Hexagonal Pd7Ge3Si from first principles

This crystal was derived from Ni7Ge3Si (P-6m2; itself made from Ni7Ge4 by substitution) by replacing Ni by Pd.

How was it computed?
PBEsol: plane-wave DFT, gave the structure
HSE06: hybrid DFT, relaxed for itself
SevenNet-l3i5: machine-learned potential, relaxed for itself
r2SCAN: meta-GGA DFT, relaxed for itself

Computing times, on virtual CPUs of a shared Intel Xeon server
Method | k-points | One run
PBEsol | 10×10×3 | 2.5 min on 1 CPU
r2SCAN | 10×10×3 | 2.1 min on 1 CPU
HSE06 | 10×10×3 | 1.8 min on 12 CPUs
SevenNet-l3i5 | n/a | 1.5 s on 1 CPU
One run is the wall time to compute the 11-atom cell from scratch, at fixed geometry with those k-points, plus any analysis of its bands, orbitals and charges, which differs between methods.

A machine-learned potential finds that this structure, once disturbed, distorts and gains at least 105 meV per atom. HSE06 tends to make a metal's bands too wide and its moments too large, so a GGA is often nearer to measurement. The density of states is a broadened average over interpolated bands, and can be 20% or more from the value at the Fermi level itself.

Where are the atoms?
The crystal is hexagonal (P-6m2). Its primitive cell in extended XYZ format, in Å:
11
Lattice="4.1529 0 0 -2.0765 3.5965 0 0 0 11.1142" pbc="T T T"
Si 0 0 5.557
Pd 2.076 1.199 4.185
Pd 2.076 1.199 9.793
Pd 2.076 1.199 1.321
Pd 2.076 1.199 6.929
Pd 0 2.398 5.557
Pd 0 0 2.889
Pd 0 0 8.225
Ge 0 2.398 2.529
Ge 0 2.398 8.585
Ge 0 0 0

What is known of its stability?
At 0 K, SevenNet-l3i5 finds a vibration that is very soft or unstable.

What does the calculation predict?
Formation energy (eV/atom): PBEsol gives −0.439, HSE06 gives −0.536, SevenNet-l3i5 gives −0.449, r2SCAN gives −0.364
Volume per atom (Å³): PBEsol gives 15.09, HSE06 gives 15.32, SevenNet-l3i5 gives 15.80, r2SCAN gives 15.41
Density of states within 0.4 eV of E_F (states/eV per atom): PBEsol gives 0.43, HSE06 gives 0.28, r2SCAN gives 0.39

It has no band gap in PBEsol, and the states at the Fermi level are mainly Pd d and Ge p. It has none in HSE06 either.